Computed properties of Ba2SrFeS6 (I4/m)

This crystal was built from Ba2SrFeO6 (I4/m) by replacing O by S.

PBEsol: plane-wave DFT (VASP), gave the structure
r2SCAN+SOC: meta-GGA DFT (VASP), at the PBEsol geometry
r2SCAN: meta-GGA DFT (VASP), relaxed for itself
OFR2: meta-GGA DFT (VASP), at the PBEsol geometry

Computing times, on virtual CPUs of a shared AMD EPYC server
Method | k-points | One run
PBEsol (VASP) | 8×8×8 | not given
r2SCAN (VASP) | 8×8×8 | not given
OFR2 (VASP) | 8×8×8 | not given
r2SCAN+SOC (VASP) | 8×8×8 | not given
HSE06 (VASP) | 4×4×4 | not given
PBEsol+DMFT (w2dynamics) | 6×6×6 | 12 min on 8 CPUs
One run is the wall time to compute the 10-atom cell from scratch, at fixed geometry with those k-points, plus any analysis of its bands, orbitals and charges, which differs between methods. DMFT's k-points and times are for primitive cells, which can have fewer atoms, and one run covers its bands and all the iterations of its loop.

A machine-learned potential finds that this structure, once disturbed, distorts and gains at least 104 meV per atom. The formation energy's elemental references include the S8 molecule. OFR2 is an orbital-free form of r2SCAN, made for metals, which takes the density's Laplacian in place of the kinetic energy density. The density of states is a broadened average over interpolated bands, and can be 20% or more from the value at the Fermi level itself. The spins were started parallel, and another order may lie lower.

Formation energy (eV/atom): PBEsol gives −1.169, r2SCAN gives −1.335
Spin moment per atom (μB): PBEsol gives 0.38, r2SCAN+SOC gives 0.40, r2SCAN gives 0.40, OFR2 gives 0.39
Volume per atom (Å³): PBEsol gives 24.30, r2SCAN gives 25.57
Density of states at E_F (states/eV per atom): PBEsol gives 0.82, r2SCAN+SOC gives 0.50, r2SCAN gives 0.51, OFR2 gives 0.67

It has no band gap in PBEsol, and the states at the Fermi level are mainly S p and Fe d. Dynamical mean-field theory (PBEsol+DMFT in w2dynamics; U = 7.2 eV and J = 0.82 eV on Fe d; a static U of 3 eV on S p) describes the paramagnet at 600 K. Such results depend on U and J, and some true Mott insulators stay metals. The paramagnet is a metal whose carriers scatter off the localised d electrons of Fe, so no mass enhancement is given. It has unscreened d moments of up to 3.1 μB.

Tetragonal, I4/m (No. 87), with a = 6.945 Å, c = 10.077 Å
S 4e (0, 0, 0.2747), 8h (0.232, 0.324, 0)
Fe 2b (0, 0, 1/2)
Sr 2a (0, 0, 0)
Ba 4d (0, 1/2, 1/4)